Relaxed structures from a DFT study of Y on B's site in BAs (F-43m); neutral, Y relaxed off the site, like an interstitial beside a vacancy

They can include metastable forms, forms that only their symmetry keeps from distorting, and reference structures, such as a clean host or a free molecule. Many lattices were held, and may come from another functional.

A supercell with the defect (32 As, 31 B and 1 Y atoms), relaxed in r2SCAN:
64
Lattice="0 9.573 0 -9.573 0 0 0 0 9.573" pbc="T T T"
Y -0.605 0.605 0.609
As -3.596 1.172 1.176
As -5.931 3.635 1.185
As -1.172 3.596 1.176
As -3.635 5.931 1.185
As -8.362 5.976 1.201
As -5.976 8.362 1.201
As -7.974 1.416 1.419
As -1.416 7.974 1.419
B -9.491 2.445 2.448
B -4.766 2.389 2.392
B -7.163 4.788 2.396
B -2.389 4.766 2.392
B -4.789 7.163 2.396
B -2.445 9.491 2.448
B -9.549 7.071 2.48
B -7.072 9.548 2.48
As -5.931 1.182 3.639
As -1.172 1.172 3.599
As -8.359 3.636 3.64
As -3.582 3.582 3.585
As -1.182 5.931 3.639
As -5.986 5.986 3.604
As -8.367 8.367 3.599
As -3.636 8.359 3.64
B -7.163 2.393 4.792
B -2.389 2.389 4.77
B -9.559 4.816 4.82
B -4.784 4.784 4.787
B -7.183 7.183 4.812
B -2.393 7.163 4.792
B -9.559 9.559 4.797
B -4.817 9.559 4.82
As -3.636 1.182 5.935
As -1.182 3.635 5.934
As -8.362 1.198 5.98
As -5.986 3.6 5.99
As -8.389 6.016 6.019
As -3.6 5.986 5.99
As -6.016 8.389 6.019
As -1.198 8.362 5.98
B -9.549 2.477 7.075
B -2.477 9.549 7.075
B -4.789 2.393 7.167
B -7.183 4.808 7.186
B -2.393 4.788 7.167
B -9.567 7.222 7.225
B -4.808 7.183 7.186
B -7.222 9.567 7.225
As -1.416 1.416 7.977
As -5.976 1.198 8.366
As -8.367 3.596 8.371
As -3.636 3.636 8.362
As -6.016 6.015 8.392
As -1.198 5.976 8.366
As -3.596 8.367 8.371
As -8.479 8.479 8.483
B -2.445 2.445 9.494
B -7.072 2.477 9.552
B -9.559 4.793 9.562
B -4.816 4.816 9.563
B -2.477 7.071 9.552
B -7.222 7.222 9.571
B -4.794 9.559 9.562

A supercell with the defect (108 As, 107 B and 1 Y atoms), relaxed in r2SCAN:
216
Lattice="0 14.3596 0 -14.3596 0 0 0 0 14.3596" pbc="T T T"
B -9.568 0.005 0.004
B -9.582 9.583 0
B -0.004 9.568 0.003
B -11.999 11.999 0.003
Y -0.582 0.587 0.581
As -8.368 1.198 1.198
As -3.597 1.167 1.168
As -5.977 3.588 1.188
As -1.168 3.598 1.167
As -10.689 3.666 1.188
As -13.152 5.99 1.195
As -8.352 6.002 1.196
As -3.588 5.977 1.188
As -10.764 8.375 1.2
As -6.002 8.352 1.196
As -1.198 8.369 1.198
As -3.665 10.689 1.19
As -13.156 10.753 1.205
As -8.375 10.763 1.2
As -10.754 13.155 1.204
As -5.99 13.151 1.195
As -12.741 1.422 1.42
As -1.42 12.744 1.419
B -14.274 2.441 2.44
B -9.55 2.402 2.4
B -4.772 2.386 2.386
B -11.944 4.805 2.391
B -7.168 4.786 2.391
B -2.386 4.773 2.386
B -14.355 7.177 2.392
B -9.562 7.183 2.394
B -4.786 7.168 2.391
B -2.401 9.55 2.4
B -11.96 9.562 2.398
B -7.182 9.563 2.394
B -4.805 11.944 2.392
B -9.562 11.961 2.398
B -2.442 14.27 2.441
B -7.176 14.355 2.393
B -14.341 11.838 2.496
B -11.839 14.339 2.496
As -5.977 1.188 3.588
As -1.169 1.167 3.596
As -13.136 3.633 3.632
As -8.361 3.594 3.593
As -3.58 3.58 3.58
As -10.757 5.992 3.596
As -5.977 5.977 3.589
As -1.188 5.977 3.588
As -13.159 8.366 3.599
As -8.376 8.375 3.596
As -3.594 8.36 3.593
As -10.765 10.765 3.593
As -5.993 10.757 3.597
As -13.15 13.148 3.6
As -3.633 13.133 3.632
As -8.367 13.158 3.599
As -10.69 1.189 3.664
As -1.19 10.689 3.664
B -11.944 2.393 4.804
B -7.168 2.393 4.785
B -2.386 2.386 4.772
B -14.348 4.81 4.808
B -9.564 4.788 4.787
B -4.78 4.78 4.779
B -11.958 7.182 4.793
B -7.176 7.176 4.786
B -2.392 7.168 4.785
B -14.355 9.523 4.835
B -9.571 9.572 4.792
B -4.788 9.564 4.787
B -2.392 11.944 4.804
B -11.957 11.957 4.798
B -7.181 11.958 4.793
B -14.34 14.341 4.799
B -4.809 14.348 4.808
B -9.522 14.355 4.834
As -13.152 1.195 5.989
As -8.353 1.197 6.002
As -3.589 1.188 5.977
As -10.758 3.597 5.992
As -5.977 3.59 5.977
As -1.188 3.588 5.976
As -13.156 5.999 5.999
As -8.373 5.985 5.984
As -3.59 5.977 5.977
As -10.768 8.38 5.991
As -5.985 8.372 5.985
As -1.197 8.352 6.001
As -13.16 10.759 5.995
As -8.381 10.768 5.991
As -3.597 10.757 5.992
As -10.76 13.159 5.995
As -6 13.156 5.999
As -1.196 13.151 5.989
B -14.355 2.393 7.175
B -9.563 2.396 7.182
B -4.786 2.393 7.167
B -11.958 4.794 7.18
B -7.176 4.787 7.175
B -2.392 4.786 7.167
B -14.356 7.19 7.188
B -9.57 7.182 7.181
B -4.786 7.176 7.175
B -11.962 9.576 7.192
B -7.182 9.571 7.181
B -2.395 9.563 7.181
B -14.357 11.961 7.185
B -9.576 11.963 7.192
B -4.794 11.958 7.18
B -11.961 14.357 7.185
B -7.189 14.357 7.188
B -2.393 14.355 7.175
As -10.764 1.2 8.374
As -6.003 1.197 8.352
As -1.199 1.198 8.368
As -13.159 3.6 8.366
As -8.376 3.596 8.375
As -3.594 3.594 8.36
As -10.768 5.991 8.38
As -5.985 5.985 8.372
As -1.197 6.002 8.351
As -13.165 8.386 8.386
As -8.38 8.38 8.379
As -3.596 8.375 8.375
As -10.775 10.775 8.391
As -5.992 10.768 8.38
As -1.2 10.763 8.374
As -13.164 13.163 8.38
As -8.387 13.164 8.386
As -3.6 13.158 8.366
B -2.4 2.402 9.549
B -14.355 4.837 9.521
B -4.835 14.355 9.522
B -9.582 0.001 9.581
B -0.005 0.005 9.567
B -11.961 2.399 9.561
B -7.183 2.396 9.562
B -9.571 4.794 9.571
B -4.787 4.788 9.563
B -11.962 7.193 9.575
B -7.182 7.182 9.57
B -2.395 7.183 9.562
B -9.577 9.578 9.577
B -4.793 9.572 9.571
B -0.001 9.583 9.581
B -11.974 11.974 9.588
B -7.193 11.963 9.575
B -2.399 11.961 9.561
As -3.665 1.189 10.689
As -1.189 3.666 10.688
As -13.156 1.204 10.753
As -8.375 1.199 10.763
As -10.765 3.593 10.764
As -5.992 3.597 10.757
As -13.16 5.996 10.759
As -8.38 5.991 10.767
As -3.597 5.992 10.757
As -10.775 8.391 10.774
As -5.991 8.38 10.767
As -1.2 8.375 10.763
As -13.18 10.789 10.789
As -8.391 10.775 10.774
As -3.594 10.765 10.764
As -10.79 13.18 10.789
As -5.996 13.159 10.759
As -1.205 13.155 10.753
B -14.338 2.499 11.837
B -2.497 14.339 11.839
B -4.804 2.393 11.943
B -2.392 4.805 11.943
B -11.999 0.003 11.998
B -9.562 2.399 11.96
B -11.956 4.8 11.956
B -7.181 4.794 11.957
B -14.357 7.186 11.959
B -9.575 7.193 11.961
B -4.794 7.182 11.957
B -11.974 9.589 11.973
B -7.193 9.576 11.961
B -2.399 9.562 11.96
B -9.589 11.974 11.973
B -4.799 11.957 11.956
B -0.004 11.999 11.998
B -7.186 14.357 11.96
As -1.421 1.422 12.74
As -13.149 3.602 13.148
As -3.633 3.633 13.135
As -3.601 13.148 13.149
As -10.754 1.204 13.155
As -5.989 1.195 13.151
As -8.366 3.6 13.159
As -10.759 5.996 13.159
As -6 5.999 13.156
As -1.195 5.99 13.151
As -13.164 8.381 13.163
As -8.387 8.386 13.164
As -3.6 8.366 13.158
As -10.79 10.789 13.179
As -5.996 10.759 13.159
As -1.205 10.753 13.155
As -13.251 13.248 13.25
As -8.381 13.163 13.163
B -2.441 2.442 14.274
B -11.837 2.499 14.337
B -14.34 4.801 14.339
B -4.809 4.81 14.347
B -2.497 11.838 14.34
B -4.799 14.341 14.34
B -7.176 2.393 14.355
B -9.522 4.837 14.354
B -11.96 7.186 14.356
B -7.189 7.19 14.356
B -2.393 7.177 14.354
B -4.835 9.523 14.354
B -7.186 11.961 14.356

A supercell with the defect (32 As, 31 B and 1 Y atoms), relaxed in HSE06 with r2SCAN's correction to the forces for the k-mesh:
64
Lattice="0 9.5368 0 -9.5368 0 0 0 0 9.5368" pbc="T T T"
Y -0.607 0.609 0.605
As -3.582 1.165 1.164
As -5.908 3.618 1.174
As -1.167 3.579 1.164
As -3.62 5.906 1.174
As -8.329 5.951 1.19
As -5.953 8.327 1.19
As -7.941 1.409 1.408
As -1.412 7.939 1.409
B -9.454 2.433 2.429
B -4.746 2.378 2.373
B -2.375 4.748 2.373
B -7.133 4.768 2.378
B -4.766 7.135 2.378
B -2.431 9.457 2.428
B -9.506 7.044 2.463
B -7.041 9.508 2.464
As -5.907 1.175 3.617
As -1.167 1.165 3.579
As -8.326 3.619 3.618
As -3.567 3.566 3.565
As -1.176 5.906 3.618
As -5.962 5.96 3.582
As -8.334 8.332 3.579
As -3.621 8.324 3.619
B -2.376 2.378 4.743
B -7.133 2.382 4.763
B -9.519 4.797 4.793
B -4.762 4.764 4.76
B -2.38 7.135 4.763
B -7.152 7.154 4.784
B -9.519 9.522 4.77
B -4.795 9.521 4.793
As -3.62 1.175 5.905
As -1.177 3.618 5.905
As -8.329 1.191 5.95
As -5.962 3.583 5.96
As -8.356 5.991 5.99
As -3.585 5.96 5.96
As -1.192 8.327 5.95
As -5.992 8.354 5.99
B -9.507 2.468 7.039
B -2.466 9.509 7.039
B -4.766 2.382 7.13
B -7.152 4.789 7.15
B -2.38 4.768 7.131
B -4.787 7.154 7.15
B -9.528 7.194 7.19
B -7.192 9.531 7.189
As -1.411 1.409 7.938
As -5.953 1.191 8.327
As -8.334 3.58 8.332
As -3.621 3.619 8.324
As -1.192 5.951 8.327
As -3.582 8.333 8.332
As -5.993 5.991 8.354
As -8.45 8.449 8.447
B -2.431 2.433 9.452
B -7.042 2.468 9.504
B -9.519 4.775 9.517
B -4.795 4.797 9.517
B -2.466 7.044 9.504
B -7.192 7.194 9.526
B -4.773 9.522 9.517

A supercell with the defect (32 As, 31 B and 1 Y atoms), relaxed in PBEsol with r2SCAN's correction to the forces for the k-mesh:
64
Lattice="0 9.5552 0 -9.5552 0 0 0 0 9.5552" pbc="T T T"
Y -0.625 0.631 0.622
As -3.587 1.166 1.166
As -5.919 3.624 1.176
As -1.168 3.585 1.166
As -3.625 5.917 1.177
As -8.343 5.962 1.19
As -5.963 8.341 1.19
As -7.954 1.409 1.41
As -1.408 7.956 1.406
B -9.473 2.436 2.432
B -4.754 2.381 2.377
B -7.146 4.776 2.381
B -2.38 4.756 2.377
B -4.774 7.147 2.382
B -2.433 9.474 2.43
B -9.522 7.058 2.466
B -7.056 9.522 2.468
As -5.918 1.177 3.624
As -1.168 1.166 3.585
As -8.341 3.627 3.625
As -3.574 3.572 3.572
As -1.179 5.917 3.623
As -5.973 5.971 3.59
As -8.35 8.347 3.586
As -3.627 8.338 3.624
B -7.146 2.387 4.772
B -2.38 2.381 4.752
B -9.535 4.809 4.804
B -4.771 4.772 4.768
B -2.384 7.147 4.771
B -7.165 7.167 4.794
B -9.537 9.539 4.779
B -4.805 9.537 4.803
As -3.626 1.177 5.916
As -1.179 3.624 5.916
As -8.343 1.191 5.961
As -5.973 3.59 5.971
As -8.372 6.006 6.006
As -3.592 5.971 5.971
As -1.193 8.341 5.961
As -6.006 8.37 6.004
B -4.774 2.387 7.144
B -9.521 2.471 7.053
B -2.384 4.777 7.143
B -2.47 9.523 7.053
B -7.166 4.797 7.163
B -9.545 7.215 7.21
B -4.796 7.167 7.163
B -7.21 9.547 7.208
As -1.412 1.409 7.952
As -5.963 1.191 8.34
As -8.35 3.585 8.348
As -3.628 3.627 8.338
As -1.193 5.962 8.341
As -3.588 8.347 8.347
As -6.008 6.006 8.369
As -8.483 8.485 8.481
B -2.435 2.436 9.471
B -7.056 2.471 9.519
B -9.537 4.783 9.535
B -4.806 4.809 9.533
B -2.469 7.058 9.519
B -7.212 7.215 9.543
B -4.781 9.539 9.535
